Relaxed structures: FeNi2

In FeNi2, one Fe atom in 9 was replaced by Cr, Ru or Pt. All runs used one cell of 27 atoms, in which the atoms and the lattice relaxed.

FeNi2 (I4/mmm), spin-polarized, relaxed in PBE:
{"group": "I4/mmm", "cell": {"a": 2.518, "c": 10.592}, "sites": [["Fe", "2a", 0, 0, 0], ["Ni", "4e", 0, 0, 0.3336]]}

Cr substituting for Fe in FeNi2 (I4/mmm), 1 in 9, spin-polarized, relaxed in PBE (doubtful):
{"group": "I4/mmm", "cell": {"a": 7.516, "c": 10.661}, "sites": [["Cr", "2a", 0, 0, 0], ["Fe", "8h", 0.1669, 0.1669, 0.5], ["Fe", "8i", 0, 0.331, 0], ["Ni", "4e", 0, 0, 0.334], ["Ni", "16m", 0.1669, 0.1669, 0.167], ["Ni", "16n", 0, 0.334, 0.3344]]}

Ru substituting for Fe in FeNi2 (I4/mmm), 1 in 9, spin-polarized, relaxed in PBE:
{"group": "I4/mmm", "cell": {"a": 7.56, "c": 10.656}, "sites": [["Fe", "8h", 0.1664, 0.1664, 0.5], ["Fe", "8i", 0, 0.3341, 0], ["Ni", "4e", 0, 0, 0.3345], ["Ni", "16m", 0.1681, 0.1681, 0.1679], ["Ni", "16n", 0, 0.3336, 0.334], ["Ru", "2a", 0, 0, 0]]}

Pt substituting for Fe in FeNi2 (I4/mmm), 1 in 9, spin-polarized, relaxed in PBE:
{"group": "I4/mmm", "cell": {"a": 7.597, "c": 10.646}, "sites": [["Fe", "8h", 0.1658, 0.1658, 0.5], ["Fe", "8i", 0, 0.3361, 0], ["Ni", "4e", 0, 0, 0.3339], ["Ni", "16m", 0.1699, 0.1699, 0.169], ["Ni", "16n", 0, 0.3337, 0.3343], ["Pt", "2a", 0, 0, 0]]}
